Relaxed structures: Ti5Si3

In Ti5Si3, one Si atom in 12 was replaced by Fe or Co. All runs used one cell of 32 atoms, in which the atoms and the lattice relaxed.

Ti5Si3 (P63/mcm), relaxed in SOGGA11 (VASP):
{"group": "P6_3/mcm", "cell": {"a": 7.573, "c": 5.254}, "sites": [["Si", "6g", 0, 0.3884, 0.75], ["Ti", "4d", "1/3", "2/3", 0], ["Ti", "6g", 0, 0.2534, 0.25]]}

Fe substituting for Si in Ti5Si3 (P63/mcm), 1 in 12, relaxed in r2SCAN (our DFT code):
{"group": "Amm2", "cell": {"a": 10.247, "b": 12.805, "c": 7.451}, "sites": [["Fe", "2a", 0, 0, 0.5777], ["Si", "2b", 0.5, 0, 0.6113], ["Si", "4c", 0.2396, 0, 0.3947], ["Si", "4d", 0, 0.1961, 0.1958], ["Si", "4e", 0.5, 0.1965, 0.1968], ["Si", "8f", 0.2504, 0.1965, 0.8056], ["Ti", "2a", 0, 0, 0.2501], ["Ti", "2b", 0.5, 0, 0.2513], ["Ti", "4c", 0.2484, 0, 0.7476], ["Ti", "4d", 0, 0.1197, 0.8727], ["Ti", "4e", 0.5, 0.1247, 0.878], ["Ti", "8f", 0.1237, 0.1644, 0.5046], ["Ti", "8f", 0.2529, 0.1227, 0.1248], ["Ti", "8f", 0.3746, 0.1648, 0.4997]]}

Fe substituting for Si in Ti5Si3 (P63/mcm), 1 in 12, relaxed in PBEsol (our DFT code):
{"group": "Amm2", "cell": {"a": 10.151, "b": 12.743, "c": 7.404}, "sites": [["Fe", "2a", 0, 0, 0.5812], ["Si", "2b", 0.5, 0, 0.6102], ["Si", "4c", 0.2404, 0, 0.395], ["Si", "4d", 0, 0.1964, 0.1959], ["Si", "4e", 0.5, 0.1968, 0.1971], ["Si", "8f", 0.25, 0.1969, 0.8054], ["Ti", "2a", 0, 0, 0.2456], ["Ti", "2b", 0.5, 0, 0.2505], ["Ti", "4c", 0.2481, 0, 0.7486], ["Ti", "4d", 0, 0.119, 0.8728], ["Ti", "4e", 0.5, 0.1243, 0.8783], ["Ti", "8f", 0.1234, 0.164, 0.5045], ["Ti", "8f", 0.2526, 0.1224, 0.1244], ["Ti", "8f", 0.3743, 0.165, 0.4998]]}

Fe substituting for Si in Ti5Si3 (P63/mcm), 1 in 12, relaxed in SOGGA11 (VASP):
{"group": "Amm2", "cell": {"a": 10.526, "b": 13.056, "c": 7.566}, "sites": [["Fe", "2b", 0.5, 0, 0.5946], ["Si", "2a", 0, 0, 0.6138], ["Si", "4c", 0.2617, 0, 0.3931], ["Si", "4d", 0, 0.1948, 0.1947], ["Si", "4e", 0.5, 0.1937, 0.1929], ["Si", "8f", 0.2489, 0.1945, 0.8073], ["Ti", "2a", 0, 0, 0.2509], ["Ti", "2b", 0.5, 0, 0.2499], ["Ti", "4c", 0.2547, 0, 0.7461], ["Ti", "4d", 0, 0.1258, 0.8763], ["Ti", "4e", 0.5, 0.1198, 0.8686], ["Ti", "8f", 0.1253, 0.1647, 0.4992], ["Ti", "8f", 0.2463, 0.1235, 0.1269], ["Ti", "8f", 0.3758, 0.1661, 0.5034]]}

Fe substituting for Si in Ti5Si3 (P63/mcm), 1 in 12, relaxed in HSE06 (our DFT code):
{"group": "Amm2", "cell": {"a": 10.229, "b": 12.727, "c": 7.429}, "sites": [["Fe", "2a", 0, 0, 0.5688], ["Si", "2b", 0.5, 0, 0.6115], ["Si", "4c", 0.2408, 0, 0.3939], ["Si", "4d", 0, 0.1967, 0.196], ["Si", "4e", 0.5, 0.1964, 0.1966], ["Si", "8f", 0.2497, 0.1964, 0.8058], ["Ti", "2a", 0, 0, 0.2537], ["Ti", "2b", 0.5, 0, 0.2503], ["Ti", "4c", 0.2509, 0, 0.748], ["Ti", "4d", 0, 0.1202, 0.8745], ["Ti", "4e", 0.5, 0.1245, 0.8785], ["Ti", "8f", 0.1238, 0.1629, 0.5056], ["Ti", "8f", 0.2534, 0.1223, 0.124], ["Ti", "8f", 0.3748, 0.1647, 0.4998]]}

Co substituting for Si in Ti5Si3 (P63/mcm), 1 in 12, relaxed in r2SCAN (our DFT code):
{"group": "Amm2", "cell": {"a": 10.232, "b": 12.829, "c": 7.441}, "sites": [["Co", "2a", 0, 0, 0.6026], ["Si", "2b", 0.5, 0, 0.61], ["Si", "4c", 0.2421, 0, 0.394], ["Si", "4d", 0, 0.1956, 0.1952], ["Si", "4e", 0.5, 0.1964, 0.1961], ["Si", "8f", 0.25, 0.1963, 0.805], ["Ti", "2a", 0, 0, 0.2448], ["Ti", "2b", 0.5, 0, 0.2495], ["Ti", "4c", 0.2459, 0, 0.7482], ["Ti", "4d", 0, 0.1204, 0.8724], ["Ti", "4e", 0.5, 0.1247, 0.877], ["Ti", "8f", 0.1236, 0.1648, 0.5025], ["Ti", "8f", 0.2523, 0.1227, 0.1249], ["Ti", "8f", 0.3745, 0.1654, 0.4994]]}

Co substituting for Si in Ti5Si3 (P63/mcm), 1 in 12, relaxed in PBEsol (our DFT code):
{"group": "Amm2", "cell": {"a": 10.138, "b": 12.76, "c": 7.398}, "sites": [["Co", "2a", 0, 0, 0.6008], ["Si", "2b", 0.5, 0, 0.6092], ["Si", "4c", 0.2428, 0, 0.3943], ["Si", "4d", 0, 0.1961, 0.1955], ["Si", "4e", 0.5, 0.1967, 0.1965], ["Si", "8f", 0.2496, 0.1967, 0.8048], ["Ti", "2a", 0, 0, 0.2431], ["Ti", "2b", 0.5, 0, 0.2489], ["Ti", "4c", 0.2462, 0, 0.7492], ["Ti", "4d", 0, 0.1199, 0.8734], ["Ti", "4e", 0.5, 0.1243, 0.8773], ["Ti", "8f", 0.1234, 0.1644, 0.5026], ["Ti", "8f", 0.2519, 0.1224, 0.1244], ["Ti", "8f", 0.3742, 0.1655, 0.4996]]}

Co substituting for Si in Ti5Si3 (P63/mcm), 1 in 12, relaxed in SOGGA11 (VASP):
{"group": "Amm2", "cell": {"a": 10.518, "b": 13.061, "c": 7.565}, "sites": [["Co", "2a", 0, 0, 0.6077], ["Si", "2b", 0.5, 0, 0.6129], ["Si", "4c", 0.2419, 0, 0.3916], ["Si", "4d", 0, 0.1937, 0.1932], ["Si", "4e", 0.5, 0.1947, 0.1943], ["Si", "8f", 0.2503, 0.1944, 0.8067], ["Ti", "2a", 0, 0, 0.2486], ["Ti", "2b", 0.5, 0, 0.2507], ["Ti", "4c", 0.2444, 0, 0.7459], ["Ti", "4d", 0, 0.1209, 0.8703], ["Ti", "4e", 0.5, 0.1258, 0.8756], ["Ti", "8f", 0.1243, 0.1657, 0.5023], ["Ti", "8f", 0.2529, 0.1236, 0.1263], ["Ti", "8f", 0.3747, 0.1654, 0.4992]]}

Co substituting for Si in Ti5Si3 (P63/mcm), 1 in 12, relaxed in HSE06 (our DFT code):
{"group": "Amm2", "cell": {"a": 10.212, "b": 12.76, "c": 7.406}, "sites": [["Co", "2b", 0.5, 0, 0.6075], ["Si", "2a", 0, 0, 0.6103], ["Si", "4c", 0.2579, 0, 0.3933], ["Si", "4d", 0, 0.1962, 0.1957], ["Si", "4e", 0.5, 0.1954, 0.1949], ["Si", "8f", 0.2502, 0.1963, 0.8052], ["Ti", "2a", 0, 0, 0.2479], ["Ti", "2b", 0.5, 0, 0.2418], ["Ti", "4c", 0.2528, 0, 0.7494], ["Ti", "4d", 0, 0.1243, 0.8777], ["Ti", "4e", 0.5, 0.1196, 0.8718], ["Ti", "8f", 0.1252, 0.1654, 0.4992], ["Ti", "8f", 0.2468, 0.1222, 0.1246], ["Ti", "8f", 0.3762, 0.1642, 0.5028]]}
